Relaxed structures: TiRu2NbO8

One point defect at a time was put into TiRu2NbO8: O vacancy (next to 1 Nb, 1 Ru and 1 Ti); H interstitial. The perfect cell has 24 atoms. Its lattice was held, and the atoms relaxed.

A neutral O vacancy (next to 1 Nb, 1 Ru and 1 Ti) in TiRu2NbO8 (Cmmm), 24-atom cell, spin-polarized, relaxed in r2SCAN:
23
Lattice="-6.5845 0 0 0 0 6.5983 3.2923 6.0215 -3.2992" pbc="T T T"
O -0.059 5.991 -1.945
O -3.213 6.01 -1.377
O -3.23 3.033 -1.3
Ti 0.02 0.09 0
O -1.269 1.435 0
Ru -3.299 1.462 0
O -5.285 1.638 0
Nb -0.074 3.013 0
O 1.309 4.478 0
Ru -3.247 4.576 0
O -1.25 4.598 0
Ti 0.12 5.94 0
O -3.23 3.033 1.3
O -3.213 6.01 1.377
O -0.059 5.991 1.945
O -0.163 3.054 2.025
Ru -0.016 1.431 3.299
O -4.594 1.479 3.299
O -1.999 1.469 3.299
Nb -3.381 2.86 3.299
O 2.379 4.538 3.299
Ru -0.294 4.595 3.299
O -0.163 3.054 4.573

A neutral O vacancy (next to 1 Nb, 1 Ru and 1 Ti) in TiRu2NbO8 (Cmmm), 24-atom cell, spin-polarized, relaxed in PBEsol (doubtful):
23
Lattice="-6.5619 0 0 0 0 6.5887 3.2809 5.9592 -3.2943" pbc="T T T"
O -0.073 5.935 -1.934
O -3.194 5.948 -1.372
O -3.213 2.989 -1.278
Ti -6.499 0.07 0
Ru -3.287 1.422 0
O -1.276 1.388 0
O -5.248 1.637 0
Nb -0.088 2.973 0
O 1.316 4.432 0
Ru -3.243 4.531 0
O -1.264 4.559 0
Ti 0.114 5.882 0
O -3.213 2.989 1.278
O -3.194 5.948 1.372
O -0.073 5.935 1.934
O -0.171 3.017 2.042
Ru -0.006 1.417 3.294
O -4.583 1.49 3.294
O -1.968 1.456 3.294
Nb -3.34 2.856 3.294
O 2.334 4.498 3.294
Ru -0.316 4.564 3.294
O -0.171 3.017 4.547

A neutral H interstitial in TiRu2NbO8 (Cmmm), 24-atom cell, spin-polarized, relaxed in r2SCAN:
25
Lattice="-6.5845 0 0 0 0 6.5983 3.2923 6.0215 -3.2992" pbc="T T T"
Ti 3.208 5.964 -3.18
O -0.108 5.964 -1.931
O -3.297 5.964 -1.272
O -3.267 2.969 -1.217
Ti -0.251 5.964 -0.104
O -5.348 1.411 0.003
O 1.185 4.513 -0.005
Ru -3.311 1.444 0.063
O -1.313 1.464 0.138
Nb 0.048 2.948 0.067
Ru -3.375 4.518 0.081
O -1.352 4.453 0.139
O -3.416 2.96 1.372
O 3.071 5.964 1.455
H 1.216 5.964 1.799
O 0.241 5.964 1.952
O 0.025 2.938 2.082
O -2.107 1.394 3.294
O -2.056 4.496 3.302
Ru -0.082 1.388 3.38
O -4.644 1.454 3.438
Nb -3.244 2.959 3.366
O 1.98 4.443 3.437
Ru -0.019 4.463 3.362
O -0.124 2.947 4.671

A neutral H interstitial in TiRu2NbO8 (Cmmm), 24-atom cell, spin-polarized, relaxed in PBEsol (doubtful):
25
Lattice="-6.5619 0 0 0 0 6.5887 3.2809 5.9592 -3.2943" pbc="T T T"
Ti 3.217 5.902 -3.182
O -0.116 5.902 -1.932
O -3.29 5.902 -1.283
O -3.254 2.958 -1.203
Ti -0.234 5.902 -0.097
O -5.312 1.393 -0.008
O 1.194 4.475 -0.008
Ru -3.301 1.434 0.069
O -1.323 1.457 0.137
Nb 0.03 2.92 0.076
O -1.36 4.395 0.143
Ru -3.366 4.484 0.078
O -3.403 2.939 1.35
O 3.025 5.902 1.464
H 1.249 5.902 1.805
O 0.25 5.902 1.961
O 0.027 2.887 2.091
O -2.087 1.37 3.286
O -2.031 4.453 3.286
Ru -0.086 1.361 3.373
O -4.641 1.451 3.437
Nb -3.251 2.925 3.37
Ru -0.02 4.411 3.363
O 1.958 4.388 3.431
O -0.122 2.906 4.644
